Orthorhombic Ta3Ir2NiZnAl2 from first principles

This crystal was built from Ti3Ir2NiZnAl2 (Amm2) by replacing Ti by Ta.

We optimised the atoms and lattice with plane-wave r2SCAN in our DFT code, keeping the symmetry. For comparison we relaxed it with the hybrid HSE06 (our DFT code) and PBEsol (our DFT code).

Computing times, on virtual CPUs of a shared AMD EPYC server
Method | k-points | One run
r2SCAN (our DFT code) | 10×5×5 | 88 s on 1 CPU
PBEsol (our DFT code) | 10×5×5 | 55 s on 1 CPU
MS-B86bl (VASP) | 10×5×5 | not given
r2SCAN+SOC (our DFT code) | 10×5×5 | 95 s on 2 CPUs
HSE06 (our DFT code) | 10×5×5 | 78 s on 6 CPUs
HSE12s (our DFT code) | 10×5×5 | 90 s on 6 CPUs
One run is the wall time to compute the 9-atom cell from scratch, at fixed geometry with those k-points, plus any analysis of its bands, orbitals and charges, which differs between methods.

The properties listed below are for a state with no moment on Ni. The resistivity is only the part that phonons cause in a perfect, ordered crystal, by the Boltzmann equation with harmonic phonons and no thermal expansion. In tests, half of 74 compounds measured 1.1 to 2 times r2SCAN's value, or 1.2 to 2.1 times PBEsol's, in part from their defects. A quarter measured more, carbides often several times as much, and a few about a third less than was computed. Spin-orbit coupling is left out, and can matter with Ir or Ta: in tests with Ta, W, Re, Ir and Pt, leaving it out put the resistivity 4 to 36% low. The mean over directions is the inverse of the mean conductivity, and is near a polycrystal's value. HSE06 tends to make a metal's bands too wide and its moments too large, so a GGA is often nearer to measurement.

{"space_group": "Amm2 (No. 38)", "abc_angstrom": [2.922, 12.642, 7.324], "angles": [90, 90, 90], "sites": [["Al", "4e", 0.5, 0.3663, 0.2421], ["Ta", "2a", 0, 0, 0.9871], ["Ta", "4d", 0, 0.1826, 0.4142], ["Ni", "2a", 0, 0, 0.6047], ["Zn", "2b", 0.5, 0, 0.3259], ["Ir", "4e", 0.5, 0.1708, 0.1023]]}

Property | r2SCAN | HSE06 | PBEsol
Formation energy (eV/atom) | −0.562 | −0.622 | −0.517
Volume per atom (Å³) | 15.03 | 15.01 | 14.86
Resistivity from phonons at 300 K (mean over directions), in μΩ cm | 162 | n/a | 106
Bulk modulus (GPa) | n/a | n/a | 224

It has no band gap in r2SCAN. It has none in HSE06 or HSE12s either.

At 0 K, r2SCAN finds no imaginary vibration in a supercell of 144 atoms.